Relaxed structures: Nb6WPt

Films of Nb6WPt with (100) faces were cut to different thicknesses. Each has the bulk's composition, and bare surfaces. Indices refer to the conventional cell of the ordered crystal (I4/mmm). On the tetragonal axes of the simpler crystal in which W and Pt aren't told apart, (100) is of the type {110}. The in-plane lattice was held at the bulk's, and all atoms relaxed.

The (100) surface of Nb6WPt (I4/mmm), 4.6 Å film, relaxed in r2SCAN:
16
Lattice="4.6083 0 0 0 13.0671 0 0 0 15.2878" pbc="T T F"
Nb 0 1.595 6.535
Nb 0 4.884 6.545
Nb 0 8.183 6.545
Nb 0 11.473 6.535
Pt 2.304 0 6.616
Nb 2.304 3.311 6.565
Nb 2.304 9.756 6.565
W 2.304 6.534 6.739
W 0 0 8.549
Nb 2.304 1.65 8.743
Nb 0 3.222 8.723
Pt 0 6.534 8.671
Nb 0 9.845 8.723
Nb 2.304 11.417 8.743
Nb 2.304 4.939 8.753
Nb 2.304 8.128 8.753

The (100) surface of Nb6WPt (I4/mmm), 4.6 Å film, relaxed in PBEsol:
16
Lattice="4.5756 0 0 0 12.9477 0 0 0 15.2878" pbc="T T F"
Nb 0 1.585 6.549
Nb 0 11.363 6.549
Pt 2.288 0 6.611
Nb 2.288 3.264 6.565
Nb 0 4.83 6.562
Nb 0 8.118 6.562
Nb 2.288 9.684 6.565
W 2.288 6.474 6.738
W 0 0 8.55
Nb 2.288 1.644 8.726
Nb 0 3.21 8.722
Nb 2.288 4.889 8.738
Pt 0 6.474 8.676
Nb 2.288 8.059 8.738
Nb 0 9.738 8.722
Nb 2.288 11.304 8.726

The (100) surface of Nb6WPt (I4/mmm), 6.9 Å film, relaxed in r2SCAN:
24
Lattice="4.6083 0 0 0 13.0671 0 0 0 17.5756" pbc="T T F"
Nb 2.304 3.334 6.441
Nb 2.304 9.733 6.441
Nb 0 4.924 6.502
Nb 0 8.143 6.502
Nb 0 1.613 6.568
W 2.304 6.534 6.64
Nb 0 11.454 6.568
Pt 2.304 0 6.661
W 0 0 8.788
Nb 2.304 1.664 8.788
Nb 0 3.25 8.788
Nb 2.304 4.922 8.788
Pt 0 6.534 8.788
Nb 2.304 8.145 8.788
Nb 0 9.817 8.788
Nb 2.304 11.403 8.788
Pt 2.304 0 10.914
W 2.304 6.534 10.936
Nb 0 1.613 11.008
Nb 0 11.454 11.008
Nb 2.304 3.334 11.134
Nb 0 4.924 11.074
Nb 0 8.143 11.074
Nb 2.304 9.733 11.134

The (100) surface of Nb6WPt (I4/mmm), 6.9 Å film, relaxed in PBEsol:
24
Lattice="4.5756 0 0 0 12.9477 0 0 0 17.5756" pbc="T T F"
Nb 2.288 3.295 6.464
Nb 0 4.874 6.522
Nb 0 8.073 6.522
Nb 2.288 9.653 6.464
Nb 0 1.601 6.582
Nb 0 11.347 6.582
Pt 2.288 0 6.67
W 2.288 6.474 6.656
W 0 0 8.788
Nb 2.288 1.65 8.788
Nb 0 3.221 8.788
Nb 2.288 4.867 8.788
Pt 0 6.474 8.788
Nb 2.288 8.08 8.788
Nb 0 9.727 8.788
Nb 2.288 11.298 8.788
Pt 2.288 0 10.906
W 2.288 6.474 10.92
Nb 0 1.601 10.994
Nb 0 11.347 10.994
Nb 2.288 3.295 11.112
Nb 0 4.874 11.053
Nb 0 8.073 11.053
Nb 2.288 9.653 11.112

The (100) surface of Nb6WPt (I4/mmm), 9.2 Å film, relaxed in r2SCAN:
32
Lattice="4.6083 0 0 0 13.0671 0 0 0 19.8634" pbc="T T F"
Nb 2.304 3.331 6.475
Nb 0 4.925 6.505
Nb 0 8.142 6.505
Nb 2.304 9.736 6.475
Pt 2.304 0 6.608
Nb 0 1.607 6.552
Nb 0 11.46 6.552
W 2.304 6.534 6.727
W 0 0 8.743
Nb 2.304 1.645 8.733
Nb 2.304 11.422 8.733
Nb 0 3.252 8.752
Nb 2.304 4.913 8.815
Pt 0 6.534 8.833
Nb 2.304 8.154 8.815
Nb 0 9.815 8.752
Pt 2.304 0 11.031
Nb 0 1.621 11.049
Nb 0 11.447 11.049
Nb 2.304 3.282 11.111
Nb 0 4.889 11.13
W 2.304 6.534 11.121
Nb 0 8.178 11.13
Nb 2.304 9.785 11.111
W 0 0 13.137
Nb 2.304 4.926 13.312
Pt 0 6.534 13.256
Nb 2.304 8.141 13.312
Nb 2.304 1.609 13.359
Nb 0 3.202 13.388
Nb 0 9.865 13.388
Nb 2.304 11.458 13.359

The (100) surface of Nb6WPt (I4/mmm), 9.2 Å film, relaxed in PBEsol:
32
Lattice="4.5756 0 0 0 12.9477 0 0 0 19.8634" pbc="T T F"
Nb 2.288 3.288 6.497
Nb 0 4.877 6.537
Nb 0 8.071 6.537
Nb 2.288 9.66 6.497
Pt 2.288 0 6.625
Nb 0 1.593 6.578
Nb 0 11.355 6.578
W 2.288 6.474 6.727
Nb 2.288 1.632 8.746
Nb 2.288 11.316 8.746
W 0 0 8.76
Nb 0 3.221 8.764
Nb 2.288 4.86 8.816
Pt 0 6.474 8.832
Nb 2.288 8.087 8.816
Nb 0 9.726 8.764
Pt 2.288 0 11.031
Nb 0 1.613 11.047
Nb 0 11.334 11.047
Nb 2.288 3.253 11.099
Nb 0 4.842 11.117
W 2.288 6.474 11.103
Nb 0 8.106 11.117
Nb 2.288 9.695 11.099
W 0 0 13.136
Pt 0 6.474 13.238
Nb 2.288 1.597 13.326
Nb 2.288 4.881 13.286
Nb 2.288 8.067 13.286
Nb 2.288 11.35 13.326
Nb 0 3.186 13.367
Nb 0 9.762 13.367

The (100) surface of Nb6WPt (I4/mmm), 11.4 Å film, relaxed in r2SCAN:
40
Lattice="4.6083 0 0 0 13.0671 0 0 0 22.1512" pbc="T T F"
Nb 2.304 3.338 6.445
Nb 2.304 9.729 6.445
Nb 0 4.921 6.467
Nb 0 8.146 6.467
Pt 2.304 0 6.615
Nb 0 1.609 6.563
Nb 0 11.458 6.563
W 2.304 6.534 6.683
Nb 2.304 1.636 8.749
Nb 0 3.244 8.739
Nb 0 9.823 8.739
Nb 2.304 11.431 8.749
W 0 0 8.783
Nb 2.304 4.915 8.8
Pt 0 6.534 8.785
Nb 2.304 8.152 8.8
Pt 2.304 0 11.076
Nb 0 1.622 11.076
Nb 2.304 3.305 11.076
Nb 0 4.911 11.076
W 2.304 6.534 11.076
Nb 0 8.156 11.076
Nb 2.304 9.762 11.076
Nb 0 11.445 11.076
W 0 0 13.368
Nb 2.304 1.636 13.402
Nb 0 3.244 13.412
Nb 2.304 4.915 13.351
Pt 0 6.534 13.366
Nb 2.304 8.152 13.351
Nb 0 9.823 13.412
Nb 2.304 11.431 13.402
Pt 2.304 0 15.536
W 2.304 6.534 15.468
Nb 0 1.609 15.588
Nb 0 11.458 15.588
Nb 2.304 3.338 15.706
Nb 0 4.921 15.684
Nb 0 8.146 15.684
Nb 2.304 9.729 15.706

The (100) surface of Nb6WPt (I4/mmm), 11.4 Å film, relaxed in PBEsol:
40
Lattice="4.5756 0 0 0 12.9477 0 0 0 22.1512" pbc="T T F"
Nb 2.288 3.293 6.48
Nb 0 4.871 6.512
Nb 0 8.076 6.512
Nb 2.288 9.655 6.48
Pt 2.288 0 6.636
Nb 0 1.592 6.591
Nb 0 11.356 6.591
W 2.288 6.474 6.698
W 0 0 8.797
Nb 2.288 1.623 8.767
Nb 0 3.214 8.76
Nb 2.288 4.865 8.812
Pt 0 6.474 8.799
Nb 2.288 8.083 8.812
Nb 0 9.733 8.76
Nb 2.288 11.325 8.767
Pt 2.288 0 11.076
Nb 0 1.613 11.076
Nb 2.288 3.276 11.076
Nb 0 4.864 11.076
W 2.288 6.474 11.076
Nb 0 8.083 11.076
Nb 2.288 9.671 11.076
Nb 0 11.334 11.076
Nb 2.288 4.865 13.339
Nb 2.288 8.083 13.339
W 0 0 13.354
Nb 2.288 1.623 13.384
Nb 0 3.214 13.392
Pt 0 6.474 13.352
Nb 0 9.733 13.392
Nb 2.288 11.325 13.384
Pt 2.288 0 15.515
W 2.288 6.474 15.453
Nb 0 1.592 15.56
Nb 0 4.871 15.639
Nb 0 8.076 15.639
Nb 0 11.356 15.56
Nb 2.288 3.293 15.671
Nb 2.288 9.655 15.671
